Relaxed structures: BaSrZr2O6

Hydrostatic pressure was applied to BaSrZr2O6. The atoms and the lattice relaxed at each pressure.

BaSrZr2O6 (P4/mmm), at 2 GPa, relaxed in PBE (VASP):
{"group": "P4/mmm", "cell": {"a": 4.187, "c": 8.374}, "sites": [["Ba", "1a", 0, 0, 0], ["O", "1c", 0.5, 0.5, 0], ["O", "1d", 0.5, 0.5, 0.5], ["O", "4i", 0, 0.5, 0.257], ["Sr", "1b", 0, 0, 0.5], ["Zr", "2h", 0.5, 0.5, 0.2535]]}

BaSrZr2O6 (P4/mmm), at 4 GPa, relaxed in PBE (VASP):
{"group": "P4/mmm", "cell": {"a": 4.17, "c": 8.339}, "sites": [["Ba", "1a", 0, 0, 0], ["O", "1c", 0.5, 0.5, 0], ["O", "1d", 0.5, 0.5, 0.5], ["O", "4i", 0, 0.5, 0.2571], ["Sr", "1b", 0, 0, 0.5], ["Zr", "2h", 0.5, 0.5, 0.2534]]}

BaSrZr2O6 (P4/mmm), at 6 GPa, relaxed in PBE (VASP):
{"group": "P4/mmm", "cell": {"a": 4.154, "c": 8.307}, "sites": [["Ba", "1a", 0, 0, 0], ["O", "1c", 0.5, 0.5, 0], ["O", "1d", 0.5, 0.5, 0.5], ["O", "4i", 0, 0.5, 0.2572], ["Sr", "1b", 0, 0, 0.5], ["Zr", "2h", 0.5, 0.5, 0.2533]]}

BaSrZr2O6 (P4/mmm), at 8 GPa, relaxed in PBE (VASP):
{"group": "P4/mmm", "cell": {"a": 4.139, "c": 8.276}, "sites": [["Ba", "1a", 0, 0, 0], ["O", "1c", 0.5, 0.5, 0], ["O", "1d", 0.5, 0.5, 0.5], ["O", "4i", 0, 0.5, 0.2573], ["Sr", "1b", 0, 0, 0.5], ["Zr", "2h", 0.5, 0.5, 0.2533]]}
